Relaxed structures: AuSn4

Films of AuSn4 with (001) faces were cut to different thicknesses. Each has the bulk's composition, and bare surfaces. The in-plane lattice was held at the bulk's, and all atoms relaxed.

The (001) surface of AuSn4 (Ccce), 6.7 Å film, relaxed in PBE (Quantum ESPRESSO):
10
Lattice="6.8421 -0.0024 0 -3.1941 5.7909 0 0 0 18.5584" pbc="T T F"
Sn 0.656 1.805 6.825
Sn 2.992 3.983 6.825
Au -1.597 2.895 7.904
Sn 4.877 0.232 8.545
Sn -1.229 5.557 8.545
Sn 0.368 2.661 10.013
Sn 3.28 3.127 10.013
Au 0 0 10.654
Sn 4.589 1.088 11.733
Sn -0.941 4.7 11.733

The (001) surface of AuSn4 (Ccce), 10.0 Å film, relaxed in PBE (Quantum ESPRESSO):
15
Lattice="6.8421 -0.0024 0 -3.1941 5.7909 0 0 0 21.8871" pbc="T T F"
Sn 0.46 1.541 6.48
Sn 3.188 4.247 6.48
Au -1.597 2.895 7.747
Sn 5.029 0.133 8.618
Sn -1.381 5.656 8.618
Sn 0.335 2.592 9.793
Sn 3.313 3.196 9.793
Au 0 0 10.944
Sn 4.471 1.097 12.094
Sn -0.823 4.692 12.094
Sn 0.853 1.605 13.269
Sn 2.795 4.183 13.269
Au -1.597 2.895 14.14
Sn 5.293 0.431 15.407
Sn -1.645 5.358 15.407

The (001) surface of AuSn4 (Ccce), 13.3 Å film, relaxed in PBE (Quantum ESPRESSO):
20
Lattice="6.8421 -0.0024 0 -3.1941 5.7909 0 0 0 25.2158" pbc="T T F"
Sn 0.424 1.546 6.478
Sn 3.224 4.243 6.478
Au -1.597 2.895 7.781
Sn 5.028 0.122 8.615
Sn -1.38 5.667 8.615
Sn 0.356 2.583 9.813
Sn 3.292 3.206 9.813
Au 0 0 10.991
Sn 4.415 1.228 12.001
Sn -0.767 4.561 12.001
Sn 0.83 1.665 13.215
Sn 2.818 4.123 13.215
Au -1.597 2.895 14.225
Sn 4.889 0.31 15.403
Sn -1.241 5.478 15.403
Sn 0.217 2.771 16.601
Sn 3.431 3.017 16.601
Au 0 0 17.434
Sn 4.821 1.347 18.737
Sn -1.173 4.441 18.737
